Relaxed structures: BiPSe2I2

In BiPSe2I2, every Se atom was replaced by S or Te. Each began in the structure of BiPSe2I2, and the atoms and the lattice relaxed within its symmetry.

BiPSe2I2 (Pm), relaxed in rVV10 (our DFT code):
{"group": "Pm", "cell": {"a": 6.684, "b": 4.056, "c": 7.348, "beta": 94.22}, "sites": [["Bi", "1a", 0.006, 0, 0.0087], ["I", "1a", 0.2751, 0, 0.3856], ["I", "1b", 0.6912, 0.5, 0.157], ["P", "1b", 0.9919, 0.5, 0.5722], ["Se", "1a", 0.7793, 0, 0.6563], ["Se", "1b", 0.2361, 0.5, 0.824]]}

BiPSe2I2 (Pm), relaxed in PBEsol+D3 (GPAW):
{"group": "Pm", "cell": {"a": 6.475, "b": 3.939, "c": 7.096, "beta": 93.54}, "sites": [["Bi", "1a", 0.0074, 0, 0.0037], ["I", "1a", 0.2686, 0, 0.391], ["I", "1b", 0.6929, 0.5, 0.1683], ["P", "1b", 0.9917, 0.5, 0.5646], ["Se", "1a", 0.7761, 0, 0.6561], ["Se", "1b", 0.2429, 0.5, 0.8202]]}

BiPSe2I2 (Pm), relaxed in LDA (CP2K):
{"group": "Pm", "cell": {"a": 6.618, "b": 3.942, "c": 7.056, "beta": 94.48}, "sites": [["Bi", "1a", 0.0015, 0, 0.0022], ["I", "1a", 0.2721, 0, 0.3958], ["I", "1b", 0.6941, 0.5, 0.1715], ["P", "1b", 0.9951, 0.5, 0.5595], ["Se", "1a", 0.7836, 0, 0.6475], ["Se", "1b", 0.2333, 0.5, 0.8273]]}

BiPS2I2 (Pm), unstable to distortion according to a learned potential, relaxed in rVV10 (our DFT code):
{"group": "Pm", "cell": {"a": 6.786, "b": 3.982, "c": 7.136, "beta": 96.15}, "sites": [["Bi", "1a", 0.9983, 0, 0.0103], ["I", "1a", 0.2844, 0, 0.3931], ["I", "1b", 0.6856, 0.5, 0.1437], ["P", "1b", 0.9966, 0.5, 0.58], ["S", "1a", 0.8074, 0, 0.646], ["S", "1b", 0.2073, 0.5, 0.8309]]}

BiPS2I2 (Pm), unstable to distortion according to a learned potential, relaxed in PBEsol+D3 (GPAW):
{"group": "Pm", "cell": {"a": 6.644, "b": 3.872, "c": 6.87, "beta": 95.6}, "sites": [["Bi", "1a", 0.9982, 0, 0.0062], ["I", "1a", 0.2787, 0, 0.4011], ["I", "1b", 0.6862, 0.5, 0.1533], ["P", "1b", 0.9975, 0.5, 0.5704], ["S", "1a", 0.8076, 0, 0.6429], ["S", "1b", 0.2114, 0.5, 0.83]]}

BiPTe2I2 (Pm), relaxed in rVV10 (our DFT code):
{"group": "Pm", "cell": {"a": 6.759, "b": 4.204, "c": 7.563, "beta": 92.22}, "sites": [["Bi", "1a", 0.0074, 0, 0.0159], ["I", "1a", 0.2686, 0, 0.372], ["I", "1b", 0.6974, 0.5, 0.1701], ["P", "1b", 0.9894, 0.5, 0.5629], ["Te", "1a", 0.7565, 0, 0.661], ["Te", "1b", 0.2603, 0.5, 0.822]]}

BiPTe2I2 (Pm), relaxed in PBEsol+D3 (GPAW):
{"group": "Pm", "cell": {"a": 6.581, "b": 4.081, "c": 7.271, "beta": 91.87}, "sites": [["Bi", "1a", 0.0063, 0, 0.0116], ["I", "1a", 0.2634, 0, 0.3783], ["I", "1b", 0.6986, 0.5, 0.1797], ["P", "1b", 0.9913, 0.5, 0.5554], ["Te", "1a", 0.755, 0, 0.6582], ["Te", "1b", 0.2651, 0.5, 0.8206]]}

BiPTe2I2 (Pm), relaxed in LDA (CP2K):
{"group": "Pm", "cell": {"a": 6.605, "b": 4.098, "c": 7.314, "beta": 91.85}, "sites": [["Bi", "1a", 0.0041, 0, 0.0075], ["I", "1a", 0.2629, 0, 0.3805], ["I", "1b", 0.7016, 0.5, 0.1869], ["P", "1b", 0.9931, 0.5, 0.5503], ["Te", "1a", 0.7563, 0, 0.6575], ["Te", "1b", 0.2616, 0.5, 0.8211]]}

BiPS2I2 (Pm), held on the lattice of BiPSe2I2, relaxed in r2SCAN+D3(BJ) (our DFT code):
{"group": "Pm", "cell": {"a": 6.848, "b": 3.996, "c": 7.187, "beta": 93.94}, "sites": [["Bi", "1a", 0.9988, 0, 0.0068], ["I", "1a", 0.2676, 0, 0.3833], ["I", "1b", 0.698, 0.5, 0.1427], ["P", "1b", 0.997, 0.5, 0.5884], ["S", "1a", 0.8177, 0, 0.6581], ["S", "1b", 0.2005, 0.5, 0.8246]]}

BiPS2I2 (Pm), held on the lattice of BiPSe2I2, relaxed in rVV10 (our DFT code):
{"group": "Pm", "cell": {"a": 6.682, "b": 4.062, "c": 7.34, "beta": 94.16}, "sites": [["Bi", "1a", 0.0023, 0, 0.0052], ["I", "1a", 0.2756, 0, 0.3841], ["I", "1b", 0.6916, 0.5, 0.1462], ["P", "1b", 0.9943, 0.5, 0.5877], ["S", "1a", 0.806, 0, 0.6593], ["S", "1b", 0.2097, 0.5, 0.8214]]}

BiPS2I2 (Pm), held on the lattice of BiPSe2I2, relaxed in PBEsol+D3 (GPAW):
{"group": "Pm", "cell": {"a": 6.478, "b": 3.94, "c": 7.093, "beta": 93.51}, "sites": [["Bi", "1a", 0.0054, 0, 0.9999], ["I", "1a", 0.2688, 0, 0.3941], ["I", "1b", 0.6929, 0.5, 0.1561], ["P", "1b", 0.9933, 0.5, 0.5779], ["S", "1a", 0.8025, 0, 0.6593], ["S", "1b", 0.2167, 0.5, 0.8166]]}
